Relaxed structures from a DFT study of Hf on Al's site in Al2O3 (R-3c)

They can include metastable forms and reference structures, such as a clean host or a free molecule. Learned potentials proposed many of the starting structures, and made any amorphous part.

A periodic cell (Al31HfO48, charge +1), relaxed in r2SCAN:
80
Lattice="-4.7595 -8.2436 0 -9.5189 0 0 -4.7595 -2.7479 -8.6638" pbc="T T T"
Al -9.531 -8.185 -8.463
Al -7.184 -4.168 -8.465
Al -11.836 -4.142 -8.464
Al -14.276 -8.246 -8.423
O -13.385 -9.609 -7.575
O -8.526 -9.477 -7.61
O -11.163 -8.379 -7.573
O -15.901 -8.334 -7.575
O -13.541 -6.793 -7.574
O -8.782 -6.743 -7.595
O -10.963 -5.512 -7.595
O -6.197 -5.482 -7.576
O -13.456 -4.366 -7.608
O -8.805 -4.238 -7.594
O -6.569 -2.65 -7.611
O -11.189 -2.631 -7.574
Hf -4.758 -2.75 -6.854
Al -11.882 -6.869 -6.742
Al -7.145 -6.861 -6.743
Al -9.522 -2.761 -6.743
Al -9.517 -5.497 -6.26
Al -16.582 -9.568 -6.235
Al -11.978 -9.579 -6.234
Al -14.268 -5.588 -6.232
O -14.977 -9.729 -5.401
O -10.307 -9.714 -5.372
O -12.642 -8.11 -5.4
O -7.872 -8.13 -5.413
O -15.211 -6.897 -5.401
O -10.438 -6.872 -5.42
O -12.619 -5.604 -5.412
O -7.865 -5.608 -5.421
O -5.47 -4.073 -5.375
O -10.245 -4.011 -5.421
O -8.059 -2.757 -5.414
O -12.773 -2.705 -5.373
Al -9.521 -8.228 -4.563
Al -11.878 -4.126 -4.563
Al -7.148 -4.136 -4.563
Al -14.276 -8.245 -4.547
Al -11.897 -6.866 -4.085
Al -7.141 -6.874 -4.086
Al -9.513 -2.752 -4.085
Al -4.757 -2.747 -4.035
O -8.791 -6.979 -3.254
O -11.164 -5.384 -3.253
O -8.595 -4.128 -3.254
O -3.828 -4.121 -3.253
O -6.41 -2.868 -3.252
O -4.032 -1.258 -3.252
O -10.982 -8.236 -3.238
O -6.215 -8.245 -3.241
O -13.547 -6.982 -3.241
O -6.412 -5.396 -3.239
O -11.156 -2.858 -3.237
O -8.788 -1.264 -3.241
Al -9.517 -5.497 -2.416
Al -4.753 -5.499 -2.422
Al -7.141 -1.377 -2.421
Al -2.377 -1.37 -2.42
Al -14.276 -8.244 -1.926
Al -9.521 -8.24 -1.934
Al -11.89 -4.123 -1.933
Al -7.139 -4.128 -1.933
O -7.876 -8.362 -1.107
O -12.634 -8.35 -1.053
O -10.237 -6.757 -1.088
O -5.487 -6.772 -1.053
O -12.819 -5.486 -1.105
O -8.065 -5.491 -1.087
O -10.247 -4.243 -1.087
O -5.488 -4.231 -1.095
O -7.857 -2.644 -1.106
O -3.11 -2.643 -1.095
O -10.427 -1.37 -1.053
O -5.674 -1.376 -1.095
Al -7.177 -6.866 -0.265
Al -11.872 -6.839 -0.264
Al -9.502 -2.786 -0.263
Al -4.758 -2.75 -0.249

A periodic cell (Al31HfO48, charge -1), relaxed in r2SCAN:
80
Lattice="-4.7595 -8.2436 0 -9.5189 0 0 -4.7595 -2.7479 -8.6638" pbc="T T T"
Al -9.528 -8.16 -8.477
Al -11.82 -4.155 -8.478
Al -7.207 -4.172 -8.478
Al -14.279 -8.243 -8.442
O -13.415 -9.591 -7.587
O -8.465 -9.357 -7.564
O -11.166 -8.372 -7.587
O -15.878 -8.316 -7.586
O -13.543 -6.823 -7.586
O -8.772 -6.719 -7.61
O -10.953 -5.531 -7.61
O -6.204 -5.485 -7.588
O -13.388 -4.482 -7.563
O -8.831 -4.235 -7.61
O -6.695 -2.65 -7.568
O -11.184 -2.628 -7.589
Hf -4.755 -2.752 -7.035
Al -11.892 -6.881 -6.738
Al -7.132 -6.859 -6.738
Al -9.53 -2.747 -6.738
Al -9.519 -5.495 -6.284
Al -16.599 -9.558 -6.222
Al -11.981 -9.597 -6.223
Al -14.254 -5.578 -6.221
O -14.987 -9.726 -5.408
O -10.314 -9.689 -5.404
O -12.64 -8.119 -5.407
O -7.881 -8.101 -5.428
O -15.206 -6.888 -5.408
O -10.431 -6.865 -5.44
O -12.592 -5.614 -5.426
O -7.876 -5.602 -5.44
O -5.492 -4.09 -5.405
O -10.25 -4.021 -5.44
O -8.08 -2.775 -5.427
O -12.752 -2.712 -5.407
Al -9.526 -8.233 -4.589
Al -11.887 -4.118 -4.589
Al -7.144 -4.135 -4.588
Al -14.278 -8.243 -4.388
Al -4.758 -2.749 -4.153
Al -11.906 -6.863 -4.1
Al -7.141 -6.88 -4.101
Al -9.51 -2.744 -4.101
O -10.958 -8.231 -3.275
O -6.28 -8.245 -3.307
O -8.797 -6.969 -3.264
O -13.519 -6.925 -3.305
O -11.158 -5.381 -3.265
O -6.431 -5.375 -3.272
O -8.602 -4.133 -3.265
O -3.841 -4.12 -3.284
O -11.166 -2.882 -3.272
O -6.406 -2.858 -3.284
O -8.758 -1.316 -3.305
O -4.032 -1.266 -3.285
Al -4.76 -5.537 -2.474
Al -7.173 -1.354 -2.477
Al -2.345 -1.353 -2.478
Al -9.519 -5.495 -2.423
Al -9.519 -8.256 -1.964
Al -11.911 -4.116 -1.963
Al -7.13 -4.115 -1.963
O -7.874 -8.361 -1.119
O -12.471 -8.337 -1.138
O -10.223 -6.759 -1.099
O -5.581 -6.638 -1.131
O -12.821 -5.49 -1.118
O -8.072 -5.475 -1.099
O -10.261 -4.254 -1.1
O -5.49 -4.204 -1.112
O -3.136 -2.654 -1.111
O -7.864 -2.639 -1.117
O -10.504 -1.514 -1.133
O -5.653 -1.391 -1.113
Al -14.274 -8.245 -1.045
Al -4.76 -2.749 -0.274
Al -7.211 -6.853 -0.246
Al -11.846 -6.818 -0.245
Al -9.501 -2.82 -0.244

A periodic cell (Al31HfO48, charge -3), relaxed in r2SCAN:
80
Lattice="-4.7595 -8.2436 0 -9.5189 0 0 -4.7595 -2.7479 -8.6638" pbc="T T T"
O -13.798 -3.83 -8.572
Al -7.219 -4.169 -8.503
Al -14.228 -8.195 -8.399
Al -9.46 -8.248 -8.399
Al -11.954 -3.99 -8.313
O -10.949 -2.435 -7.653
O -8.412 -9.509 -7.608
O -13.508 -6.723 -7.553
O -6.217 -5.455 -7.58
O -8.8 -4.254 -7.569
O -6.578 -2.681 -7.609
O -13.319 -9.554 -7.531
O -11.108 -8.409 -7.532
O -15.844 -8.247 -7.548
O -8.745 -6.764 -7.549
O -10.929 -5.599 -7.545
Hf -4.639 -3.019 -6.807
Al -11.874 -6.961 -6.683
Al -7.101 -6.827 -6.717
Al -9.44 -2.721 -6.733
Al -16.591 -9.55 -6.264
Al -9.487 -5.543 -6.259
Al -11.868 -9.661 -6.21
Al -14.242 -5.538 -6.105
Al -12.05 -4.158 -5.808
O -10.254 -4.026 -5.486
O -14.983 -9.722 -5.363
O -12.615 -8.206 -5.364
O -7.857 -8.115 -5.4
O -15.195 -6.884 -5.361
O -10.384 -6.913 -5.394
O -7.866 -5.609 -5.383
O -8.087 -2.765 -5.376
O -10.28 -9.752 -5.33
O -12.551 -5.8 -5.322
O -5.608 -4.077 -5.197
O -12.769 -2.6 -5.231
Al -9.513 -8.283 -4.545
Al -7.211 -4.121 -4.477
Al -14.256 -8.262 -4.439
Al -7.142 -6.887 -4.058
Al -9.64 -2.789 -4.056
Al -11.858 -6.844 -3.986
Al -4.752 -2.812 -4.003
O -6.253 -8.249 -3.259
O -10.939 -8.268 -3.241
O -13.552 -7.001 -3.228
O -8.778 -6.987 -3.229
O -6.455 -5.431 -3.154
O -8.628 -4.144 -3.242
O -6.43 -2.872 -3.167
O -11.17 -2.848 -3.186
O -4.069 -1.261 -3.208
O -11.122 -5.484 -3.115
O -3.956 -4.163 -3.145
O -8.806 -1.298 -3.147
Al -2.418 -1.394 -2.473
Al -4.758 -5.559 -2.367
Al -9.518 -5.509 -2.366
Al -7.115 -1.381 -2.349
Al -11.93 -4.134 -2.118
Al -9.539 -8.244 -1.898
Al -7.114 -4.138 -1.872
Al -14.212 -8.399 -1.635
O -12.399 -8.191 -1.227
O -10.692 -1.462 -1.207
O -7.933 -8.333 -1.073
O -10.155 -6.722 -1.051
O -12.808 -5.474 -1.074
O -10.23 -4.237 -1.071
O -7.841 -2.689 -1.081
O -3.207 -2.683 -1.084
O -5.46 -6.828 -1.012
O -8.024 -5.493 -1.034
O -5.51 -4.297 -1.001
O -5.679 -1.389 -1.037
Al -11.8 -6.773 -0.261
Al -9.566 -2.743 -0.297
Al -7.147 -6.901 -0.203
Al -4.798 -2.779 -0.225

A periodic cell (Al31HfO48, charge -2, atomic moments summing to 0.7 μB), relaxed in r2SCAN:
80
Lattice="-4.7595 -8.2436 0 -9.5189 0 0 -4.7595 -2.7479 -8.6638" pbc="T T T"
Al -9.524 -8.154 -8.463
Al -7.207 -4.172 -8.479
Al -14.271 -8.279 -8.441
Al -11.967 -4.063 -8.392
O -13.378 -9.607 -7.594
O -8.469 -9.321 -7.574
O -11.156 -8.361 -7.593
O -15.871 -8.309 -7.592
O -13.548 -6.907 -7.572
O -8.793 -6.699 -7.608
O -10.981 -5.489 -7.603
O -6.251 -5.514 -7.591
O -8.824 -4.226 -7.608
O -11.1 -2.576 -7.601
O -6.643 -2.644 -7.638
O -13.468 -4.662 -7.456
Hf -4.662 -2.821 -7.019
Al -11.898 -6.882 -6.748
Al -7.152 -6.871 -6.746
Al -9.493 -2.736 -6.739
Al -11.913 -9.618 -6.251
Al -9.521 -5.489 -6.291
Al -16.584 -9.569 -6.25
Al -14.266 -5.616 -6.162
O -10.416 -6.867 -5.453
O -14.967 -9.727 -5.409
O -10.271 -9.709 -5.405
O -12.613 -8.147 -5.411
O -7.874 -8.108 -5.436
O -15.22 -6.912 -5.401
O -12.572 -5.637 -5.403
O -7.875 -5.604 -5.432
O -5.482 -4.115 -5.361
O -10.231 -4.019 -5.43
O -8.048 -2.783 -5.441
O -12.701 -2.719 -5.384
Al -9.515 -8.242 -4.603
Al -11.868 -4.132 -4.572
Al -7.132 -4.141 -4.576
Al -14.264 -8.256 -4.387
Al -4.749 -2.752 -4.156
Al -11.892 -6.875 -4.11
Al -7.136 -6.887 -4.101
Al -9.5 -2.744 -4.104
O -13.524 -6.902 -3.359
O -6.28 -8.254 -3.321
O -10.925 -8.237 -3.312
O -8.788 -6.967 -3.272
O -11.146 -5.386 -3.263
O -6.426 -5.387 -3.252
O -8.592 -4.128 -3.26
O -3.831 -4.117 -3.276
O -11.151 -2.881 -3.256
O -6.4 -2.858 -3.267
O -8.741 -1.326 -3.313
O -4.022 -1.271 -3.286
Al -4.747 -5.553 -2.464
Al -7.155 -1.335 -2.465
Al -2.342 -1.343 -2.469
Al -9.51 -5.496 -2.42
Al -9.526 -8.252 -1.97
Al -11.91 -4.101 -1.954
Al -7.134 -4.095 -1.947
O -12.428 -8.204 -1.315
O -7.887 -8.356 -1.14
O -10.211 -6.744 -1.105
O -5.531 -6.685 -1.107
O -12.821 -5.462 -1.122
O -8.055 -5.481 -1.107
O -10.254 -4.255 -1.1
O -5.502 -4.206 -1.098
O -7.891 -2.607 -1.096
O -3.162 -2.646 -1.11
O -10.523 -1.506 -1.121
O -5.687 -1.364 -1.115
Al -14.187 -8.298 -1.006
Al -7.187 -6.868 -0.258
Al -4.808 -2.714 -0.267
Al -11.862 -6.815 -0.249
Al -9.521 -2.838 -0.198

A periodic cell (Al31HfO48, atomic moments summing to 0.7 μB), relaxed in r2SCAN:
80
Lattice="-4.7595 -8.2436 0 -9.5189 0 0 -4.7595 -2.7479 -8.6638" pbc="T T T"
Al -9.523 -8.188 -8.467
Al -7.186 -4.157 -8.469
Al -11.846 -4.145 -8.469
Al -14.278 -8.245 -8.432
O -13.406 -9.598 -7.578
O -8.476 -9.405 -7.601
O -11.166 -8.368 -7.587
O -15.885 -8.319 -7.578
O -13.542 -6.814 -7.578
O -8.779 -6.732 -7.604
O -10.959 -5.518 -7.604
O -6.206 -5.486 -7.587
O -13.422 -4.445 -7.6
O -8.815 -4.236 -7.603
O -11.183 -2.631 -7.589
O -6.652 -2.638 -7.601
Hf -4.759 -2.75 -6.929
Al -11.887 -6.873 -6.746
Al -7.141 -6.859 -6.745
Al -9.528 -2.755 -6.745
Al -9.519 -5.495 -6.273
Al -16.599 -9.564 -6.246
Al -11.975 -9.589 -6.243
Al -14.263 -5.575 -6.245
O -14.987 -9.723 -5.401
O -10.327 -9.674 -5.379
O -12.645 -8.117 -5.4
O -7.864 -8.117 -5.406
O -15.205 -6.892 -5.401
O -10.439 -6.864 -5.428
O -12.615 -5.62 -5.406
O -7.873 -5.61 -5.428
O -5.497 -4.111 -5.38
O -10.246 -4.015 -5.428
O -8.076 -2.752 -5.407
O -12.735 -2.706 -5.382
Al -9.527 -8.227 -4.577
Al -11.882 -4.123 -4.577
Al -7.149 -4.138 -4.576
Al -14.279 -8.244 -4.531
Al -11.902 -6.865 -4.092
Al -7.141 -6.875 -4.091
Al -9.513 -2.747 -4.092
Al -4.76 -2.747 -4.132
O -8.794 -6.976 -3.259
O -11.164 -5.381 -3.259
O -8.599 -4.129 -3.26
O -3.833 -4.115 -3.273
O -6.406 -2.866 -3.273
O -4.038 -1.261 -3.272
O -10.981 -8.23 -3.244
O -6.216 -8.242 -3.237
O -13.548 -6.982 -3.238
O -6.419 -5.395 -3.243
O -11.156 -2.861 -3.244
O -8.792 -1.262 -3.239
Al -9.519 -5.496 -2.418
Al -4.754 -5.492 -2.433
Al -7.138 -1.38 -2.434
Al -2.385 -1.372 -2.433
Al -14.277 -8.244 -1.86
Al -9.528 -8.242 -1.948
Al -11.892 -4.115 -1.948
Al -7.136 -4.13 -1.948
O -12.599 -8.354 -1.081
O -7.885 -8.36 -1.123
O -10.244 -6.755 -1.096
O -5.504 -6.738 -1.077
O -12.814 -5.478 -1.125
O -8.067 -5.494 -1.096
O -10.246 -4.24 -1.097
O -5.486 -4.224 -1.103
O -7.856 -2.651 -1.125
O -3.119 -2.641 -1.103
O -10.451 -1.399 -1.077
O -5.672 -1.381 -1.104
Al -7.18 -6.869 -0.26
Al -11.88 -6.835 -0.259
Al -9.498 -2.784 -0.259
Al -4.76 -2.748 -0.258

A periodic cell (Al31HfO48, charge -5), relaxed in r2SCAN:
80
Lattice="-4.7595 -8.2436 0 -9.5189 0 0 -4.7595 -2.7479 -8.6638" pbc="T T T"
Al -14.309 -8.258 -8.439
Al -11.897 -4.159 -8.423
Al -9.667 -8.352 -8.123
O -11.435 -8.008 -8.064
O -11.307 -10.545 -7.856
Al -6.926 -4.044 -7.798
O -8.458 -9.644 -7.664
O -13.478 -9.592 -7.553
O -15.915 -8.395 -7.576
O -13.582 -6.819 -7.557
O -6.21 -5.728 -7.623
O -10.937 -5.468 -7.569
O -13.492 -4.393 -7.577
O -11.147 -2.678 -7.62
O -8.811 -6.786 -7.546
O -8.784 -4.225 -7.544
Al -11.893 -6.881 -6.785
Al -7.153 -6.96 -6.705
Al -9.587 -2.74 -6.72
Hf -4.966 -2.73 -6.462
O -10.266 -8.896 -6.379
Al -16.673 -9.676 -6.268
Al -11.943 -9.698 -6.249
Al -14.262 -5.595 -6.248
Al -9.513 -5.503 -6.215
O -15.09 -9.716 -5.383
O -12.645 -8.175 -5.42
O -7.86 -8.171 -5.409
O -15.212 -6.949 -5.39
O -10.446 -6.808 -5.366
O -12.602 -5.696 -5.421
O -7.828 -5.605 -5.417
O -10.278 -4.064 -5.384
O -12.577 -2.86 -5.417
O -8.334 -2.69 -5.372
Al -6.93 -3.823 -5.17
O -5.201 -4.361 -5.038
Al -9.581 -8.535 -4.778
Al -14.302 -8.286 -4.536
Al -11.898 -4.202 -4.534
Al -11.873 -6.917 -4.128
Al -7.167 -6.837 -4.045
Al -9.565 -2.802 -4.032
Al -4.757 -2.754 -3.922
O -10.989 -8.325 -3.299
O -8.832 -6.985 -3.293
O -11.182 -5.422 -3.253
O -6.21 -8.263 -3.201
O -13.519 -7.003 -3.245
O -8.688 -4.129 -3.197
O -3.752 -4.127 -3.172
O -6.47 -2.897 -3.22
O -8.808 -1.28 -3.225
O -6.403 -5.524 -3.083
O -11.145 -2.855 -3.145
O -3.967 -1.311 -3.102
Al -9.549 -5.517 -2.45
Al -7.151 -1.426 -2.395
Al -4.733 -5.484 -2.309
Al -2.375 -1.362 -2.191
Al -7.156 -4.168 -2.054
Al -9.509 -8.248 -2.009
Al -14.284 -8.241 -1.901
Al -11.902 -4.103 -1.879
O -7.92 -8.243 -1.179
O -8.199 -5.498 -1.184
O -5.444 -4.139 -1.195
O -12.621 -8.393 -1.096
O -10.301 -6.793 -1.131
O -5.41 -6.738 -1.063
O -12.76 -5.503 -1.105
O -10.273 -4.26 -1.059
O -7.872 -2.681 -1.085
O -5.686 -1.375 -1.083
O -3.096 -2.664 -1.036
O -10.401 -1.357 -1.002
Al -7.201 -6.767 -0.408
Al -11.91 -6.871 -0.267
Al -9.518 -2.782 -0.219
Al -4.716 -2.762 -0.249

A periodic cell (Al31HfO48, charge -4, atomic moments summing to 0.7 μB), relaxed in r2SCAN:
80
Lattice="-4.7595 -8.2436 0 -9.5189 0 0 -4.7595 -2.7479 -8.6638" pbc="T T T"
Al -7.232 -4.181 -8.489
Al -9.467 -8.263 -8.415
Al -14.233 -8.209 -8.412
Al -11.915 -4.074 -8.195
O -6.367 -5.559 -7.672
O -10.971 -2.473 -7.678
O -8.413 -9.498 -7.636
O -15.847 -8.284 -7.555
O -8.783 -6.778 -7.558
O -10.932 -5.618 -7.559
O -8.829 -4.26 -7.57
O -6.586 -2.704 -7.603
O -13.327 -9.584 -7.543
O -11.11 -8.428 -7.541
O -13.495 -6.812 -7.54
Hf -4.59 -3.08 -6.798
Al -11.878 -6.987 -6.676
Al -7.131 -6.862 -6.735
Al -9.459 -2.725 -6.732
Al -16.607 -9.555 -6.282
Al -9.5 -5.548 -6.261
Al -11.858 -9.696 -6.221
Al -14.24 -5.534 -6.125
Al -12.083 -4.14 -5.664
O -10.258 -4.034 -5.464
O -14.977 -9.726 -5.382
O -12.609 -8.241 -5.366
O -7.866 -8.103 -5.418
O -15.211 -6.887 -5.384
O -10.382 -6.925 -5.406
O -7.886 -5.613 -5.381
O -8.095 -2.778 -5.372
O -10.27 -9.768 -5.341
O -12.538 -5.837 -5.329
O -5.625 -4.084 -5.168
O -12.712 -2.513 -5.191
Al -9.509 -8.295 -4.557
Al -14.262 -8.259 -4.453
Al -7.218 -4.133 -4.474
Al -7.143 -6.886 -4.071
Al -11.86 -6.858 -3.976
Al -9.626 -2.778 -4.049
Al -4.754 -2.807 -4.024
O -10.913 -8.28 -3.278
O -6.264 -8.257 -3.275
O -13.578 -6.971 -3.284
O -8.774 -6.981 -3.233
O -6.462 -5.431 -3.158
O -3.931 -4.154 -3.171
O -8.625 -4.14 -3.235
O -6.436 -2.861 -3.154
O -11.146 -2.841 -3.163
O -4.065 -1.256 -3.203
O -11.117 -5.483 -3.118
O -8.809 -1.296 -3.148
Al -2.407 -1.39 -2.451
Al -9.512 -5.502 -2.357
Al -4.757 -5.546 -2.39
Al -7.117 -1.365 -2.327
Al -11.91 -4.123 -2.096
Al -9.54 -8.245 -1.911
Al -7.128 -4.133 -1.867
Al -14.176 -8.391 -1.611
O -12.371 -8.074 -1.393
O -10.677 -1.442 -1.162
O -7.937 -8.338 -1.076
O -10.147 -6.722 -1.056
O -12.81 -5.449 -1.087
O -10.209 -4.223 -1.059
O -3.227 -2.668 -1.117
O -5.461 -6.821 -1.03
O -8.015 -5.51 -1.044
O -5.511 -4.298 -1.022
O -7.839 -2.7 -1.047
O -5.689 -1.383 -1.031
Al -11.814 -6.789 -0.289
Al -7.143 -6.918 -0.203
Al -4.8 -2.789 -0.239
Al -9.553 -2.683 -0.162
O -8.901 -0.948 -0.004

A periodic cell (Al75HfO114, charge +1), relaxed in r2SCAN:
190
Lattice="7.1392 9.6176 4.3319 11.8987 -1.3739 -4.3319 -4.7595 10.9915 -4.3319" pbc="T T T"
O 7.957 8.001 -7.614
O 5.332 9.717 -7.614
O 8.13 11.133 -7.614
Hf 7.138 9.616 -6.85
Al 7.146 6.776 -6.234
Al 4.676 11.033 -6.235
Al 9.597 11.043 -6.234
O 8.79 4.234 -5.412
O 6.209 5.466 -5.403
O 10.975 5.501 -5.419
O 4.032 6.754 -5.416
O 8.794 6.757 -5.411
O 6.423 8.295 -5.369
O 1.657 8.353 -5.419
O 11.172 8.358 -5.416
O 3.835 9.614 -5.411
O 8.642 9.658 -5.37
O 1.652 10.88 -5.412
O 6.353 10.899 -5.369
O 11.2 10.886 -5.403
O 4.01 12.499 -5.403
O 8.789 12.48 -5.412
O 6.214 13.74 -5.416
O 10.976 13.739 -5.412
O 8.786 14.997 -5.419
Al 7.143 4.108 -4.56
Al 11.902 4.144 -4.578
Al 0.019 8.229 -4.578
Al 4.744 8.229 -4.551
Al 9.539 8.237 -4.551
Al 2.367 12.369 -4.56
Al 7.136 12.386 -4.551
Al 11.909 12.375 -4.56
Al 9.498 16.478 -4.578
Al 11.881 1.443 -4.133
Al 4.756 5.486 -4.084
Al 9.517 5.493 -4.088
Al -2.311 9.598 -4.133
Al 2.379 9.621 -4.088
Al 11.909 9.619 -4.084
Al 4.753 13.747 -4.083
Al 9.523 13.738 -4.088
Al 11.848 17.811 -4.133
Al 7.139 9.617 -4.018
O 12.628 2.881 -3.256
O 10.441 4.122 -3.253
O 12.626 5.39 -3.253
O 0.735 6.979 -3.253
O -1.438 8.232 -3.256
O 0.729 9.506 -3.253
O 10.248 15.224 -3.253
O 8.057 16.483 -3.253
O 10.229 17.738 -3.256
O 8.028 0.021 -3.242
O 10.246 1.248 -3.239
O 7.868 2.858 -3.247
O 5.683 4.118 -3.243
O 3.107 5.385 -3.249
O 7.867 5.384 -3.248
O 5.482 6.972 -3.24
O 10.248 6.98 -3.248
O 3.301 8.244 -3.248
O 8.066 8.242 -3.239
O 12.821 8.241 -3.249
O 5.485 9.502 -3.239
O 10.259 9.504 -3.24
O -1.662 11.111 -3.239
O 3.11 11.104 -3.248
O 7.867 11.108 -3.239
O 12.631 11.105 -3.243
O 0.921 12.366 -3.247
O 5.678 12.375 -3.24
O 10.442 12.364 -3.248
O -1.616 13.646 -3.242
O 3.105 13.629 -3.243
O 7.87 13.628 -3.248
O 12.629 13.628 -3.247
O 5.491 15.225 -3.249
O 15.006 15.185 -3.242
O 12.834 16.492 -3.24
Al 4.757 2.752 -2.405
Al 9.518 2.759 -2.403
Al 14.279 2.762 -2.411
Al -2.367 6.862 -2.411
Al 2.38 6.871 -2.407
Al 7.137 6.864 -2.399
Al 11.897 6.868 -2.407
Al 0.011 10.986 -2.403
Al 4.756 10.996 -2.399
Al 9.525 10.991 -2.399
Al 14.276 10.986 -2.405
Al 2.385 15.113 -2.405
Al 7.141 15.112 -2.407
Al 11.889 15.106 -2.403
Al 9.507 19.227 -2.411
Al 4.766 0.002 -1.932
Al 2.383 4.132 -1.935
Al 7.138 4.123 -1.919
Al 11.894 4.126 -1.928
Al 0.006 8.245 -1.928
Al 4.759 8.24 -1.914
Al 9.522 8.244 -1.914
Al 14.268 8.241 -1.935
Al 2.382 12.366 -1.919
Al 7.137 12.367 -1.914
Al 11.899 12.363 -1.919
Al 16.653 12.369 -1.932
Al -0.001 16.48 -1.932
Al 4.767 16.479 -1.935
Al 9.518 16.481 -1.928
O 4.041 1.487 -1.084
O 1.458 2.763 -1.104
O 6.216 2.75 -1.078
O -0.732 4.022 -1.088
O 4.03 4.014 -1.084
O 8.79 4.015 -1.083
O 1.651 5.612 -1.088
O 6.41 5.608 -1.079
O 11.167 5.607 -1.087
O 15.921 5.598 -1.088
O 3.837 6.869 -1.081
O 8.597 6.872 -1.081
O 13.352 6.866 -1.088
O 1.653 8.135 -1.087
O 6.412 8.133 -1.08
O 11.17 8.131 -1.081
O 15.916 8.124 -1.104
O 4.034 9.727 -1.081
O 8.789 9.729 -1.08
O 13.547 9.726 -1.084
O 1.462 10.989 -1.083
O 6.218 10.989 -1.08
O 10.976 10.99 -1.079
O 15.73 10.998 -1.084
O 4.032 12.254 -1.079
O 8.788 12.252 -1.081
O 13.548 12.252 -1.078
O 11.166 13.848 -1.083
O 1.654 13.85 -1.078
O 6.411 13.851 -1.081
O 3.841 15.111 -1.084
O 8.599 15.11 -1.087
O 1.648 16.366 -1.084
O 6.415 16.373 -1.088
O 4.044 17.965 -1.104
O 6.23 19.232 -1.088
Al 2.407 1.407 -0.264
Al 16.616 9.624 -0.263
Al 2.395 17.821 -0.263
Al 4.759 5.497 -0.243
Al 9.518 5.498 -0.244
Al 2.382 9.617 -0.244
Al 7.139 9.617 -0.241
Al 11.898 9.615 -0.243
Al 4.762 13.739 -0.243
Al 9.518 13.737 -0.244
Al 4.778 2.761 0.241
Al 2.379 6.871 0.236
Al 7.141 6.868 0.242
Al 11.898 6.868 0.236
Al 4.757 10.99 0.242
Al 9.52 10.994 0.242
Al 14.258 11 0.241
Al 2.383 15.091 0.241
Al 7.141 15.113 0.236
O 5.497 4.241 1.085
O 3.303 5.501 1.081
O 8.063 5.495 1.083
O 5.492 6.762 1.088
O 10.252 6.756 1.075
O 3.105 8.352 1.075
O 7.867 8.355 1.088
O 12.623 8.353 1.081
O 5.683 9.618 1.088
O 10.436 9.618 1.088
O 3.108 10.879 1.083
O 7.868 10.878 1.088
O 12.617 10.883 1.085
O 5.49 12.472 1.088
O 10.248 12.478 1.083
O 3.305 13.728 1.085
O 8.061 13.743 1.075
O 5.492 14.998 1.081
Al 4.753 8.246 1.909
Al 9.52 8.236 1.909
Al 7.145 12.37 1.909
Al 7.139 9.617 2.397
O 6.227 8.246 3.275
O 8.783 9.513 3.276
O 6.408 11.093 3.276
